Sn3Bi6Te11Se (Cm)

This crystal was derived from SnSb2Te4 (R-3m) by replacing 8.33% of the Te by Se in an ordered pattern, then replacing Sb by Bi.

Method
VASP relaxed the cell in r2SCAN+rVV10, with PBE PAW potentials (Se, Sn_d, Te, Bi_d), a 450 eV cutoff, Gaussian smearing of 0.1 eV. That geometry also served for the hybrid HSE06 (VASP). A copy was also relaxed with rev-vdW-DF2 (Quantum ESPRESSO).

Computing times, on virtual CPUs of a shared Intel Xeon server
Method | k-points | One run
r2SCAN+rVV10 (VASP) | 5×5×2 | not given
rev-vdW-DF2 (Quantum ESPRESSO) | 5×5×2 | 13 min on 16 CPUs
LAK (VASP) | 5×5×2 | not given
HSE06 (VASP) | 3×3×1 | not given
HSEsol (VASP) | 3×3×1 | not given
One run is the wall time to compute the 21-atom cell from scratch, at fixed geometry with those k-points, plus any analysis of its bands, orbitals and charges, which differs between methods.

Spin-orbit coupling is left out of the properties listed below, though the crystal holds Bi and Te.

Structure
data_Sn3Bi6Te11Se
_symmetry_space_group_name_H-M 'Cm'
_symmetry_Int_Tables_number 8
_cell_length_a 7.625
_cell_length_b 13.207
_cell_length_c 14.306
_cell_angle_alpha 90
_cell_angle_beta 100.24
_cell_angle_gamma 90
loop_
_atom_site_label
_atom_site_fract_x
_atom_site_fract_y
_atom_site_fract_z
Sn1 0.9998 0 0.9988
Sn2 0.4997 0.1668 0.9995
Bi1 0.07 0.1632 0.7204
Bi2 0.5804 0 0.7204
Bi3 0.4264 0.333 0.2781
Bi4 0.4254 0 0.278
Se1 0.8722 0 0.6167
Te1 0.3668 0.1667 0.6005
Te2 0.1344 0.3347 0.3992
Te3 0.1305 0 0.3992
Te4 0.7113 0 0.1315
Te5 0.2098 0.1663 0.1305
Te6 0.2868 0.3314 0.8663
Te7 0.2926 0 0.8663

Properties
Band gap (eV): r2SCAN+rVV10 gives 0.70, HSE06 gives 0.85, rev-vdW-DF2 gives 0.38
Formation energy (eV/atom): r2SCAN+rVV10 gives −0.280, rev-vdW-DF2 gives −0.261
Volume per atom (Å³): r2SCAN+rVV10 gives 33.75, rev-vdW-DF2 gives 33.59
Harmonic-mean electron mass (m_e): r2SCAN+rVV10 gives 0.154

In r2SCAN+rVV10 the valence edge is mainly Te p; the conduction edge is mainly Bi p and Te s.